Monoclinic TaNbPt2SSe7 from first principles

This crystal was modelled from Ta2Pt2SSe7 (Pm; itself made from PtSe2 by substitution) by replacing 50% of the Ta by Nb in an ordered pattern.

Structure relaxed by PBE+D3(BJ) in the program VASP.

Computing times, on virtual CPUs of a shared server
Method | k-points | One run
PBE+D3(BJ) (VASP) | 6×9×3 | 2.7 min on 4 CPUs
MS2 (VASP) | 6×9×3 | 4.5 min on 8 CPUs
One run is the wall time to compute the 12-atom cell from scratch, at fixed geometry with those k-points, plus any analysis of its bands, orbitals and charges, which differs between methods.

The density of states is a broadened average over interpolated bands, and can be 20% or more from the value at the Fermi level itself. The formation energy's elemental references include the S8 molecule.

Method | Formation energy (eV/atom) | Volume per atom (Å³) | Density of states within 0.4 eV of E_F (states/eV per atom)
PBE+D3(BJ) | −0.544 | 20.44 | 0.39

It has no band gap in PBE+D3(BJ).

The crystal is monoclinic (Pm). Its primitive cell in extended XYZ format, in Å:
12
Lattice="0 6.0359 0.0168 3.5459 0 0 0 0.2167 -11.4597" pbc="T T T"
S 0 1.101 -9.879
Se 0 1.043 -4.055
Se 1.773 2.283 -1.764
Se 1.773 2.325 -7.671
Se 1.773 4.045 -4.369
Se 0 5.094 -1.172
Se 1.773 4.153 -9.878
Se 0 5.204 -7.027
Nb 0 2.872 -11.401
Ta 0 2.759 -5.857
Pt 1.773 0.492 -11.376
Pt 1.773 0.326 -5.684